Computed properties of YSc2InN (P4/mmm)

The starting structure is a calculated one from the Alexandria database (agm001614594).

Structure relaxed by r2SCAN in a DFT program. Relaxed separately: PBEsol.

Computing times, on virtual CPUs of a shared AMD EPYC server
Method | k-points | One run
r2SCAN | 9×9×8 | 34 s on 1 CPU
PBEsol | 9×9×8 | 23 s on 1 CPU
r2SCAN+D3(BJ)-ATM | 9×9×8 | 21 s on 1 CPU
HSE06 | 7×7×7 | 32 s on 4 CPUs
One run is the wall time to compute the 5-atom cell from scratch, at fixed geometry with those k-points, plus any analysis of its bands, orbitals and charges, which differs between methods.

The plasma energy is the unscreened one, from the bands' slopes on the Fermi surface, which was sampled on a fine grid of its own, and not on the k-mesh. It is not the plasmon's energy, which is shifted by transitions between bands. Among metals that have been measured, Drude fits to optical data mostly come within 10% of such values for simple and noble metals. They are up to about 40% lower for transition metals and their compounds, and lower still for strongly correlated ones. The mean over directions is a root mean square. The resistivity is only the part that phonons cause in a perfect, ordered crystal, by the Boltzmann equation with harmonic phonons and no thermal expansion. In tests, half of 74 compounds measured 1.1 to 2 times r2SCAN's value, or 1.2 to 2.1 times PBEsol's, in part from their defects. A quarter measured more, carbides often several times as much, and a few about a third less than was computed. The mean over directions is the inverse of the mean conductivity, and is near a polycrystal's value.

The crystal is tetragonal (P4/mmm). Its primitive cell in JSON:
{"lattice_angstrom": [[4.5027, 0.0, 0.0], [0.0, 4.5027, 0.0], [0.0, 0.0, 4.7501]], "species": ["N", "Sc", "Sc", "Y", "In"], "fractional": [[0.0, 0.0, 0.5], [0.0, 0.5, 0.5], [0.5, 0.0, 0.5], [0.0, 0.0, 0.0], [0.5, 0.5, 0.0]]}

Formation energy (eV/atom): r2SCAN gives −1.231, PBEsol gives −1.168
Volume per atom (Å³): r2SCAN gives 19.26, PBEsol gives 18.73
Resistivity from phonons at 300 K (mean over directions), in μΩ cm: r2SCAN gives 25.5, PBEsol gives 22.8
Drude plasma energy (mean over directions), in eV: r2SCAN gives 2.95, PBEsol gives 2.96

It has no band gap in r2SCAN, and the states at the Fermi level are mainly Sc d and Y d. It has none in HSE06 either.

At 0 K, r2SCAN finds no imaginary vibration in a supercell of 135 atoms.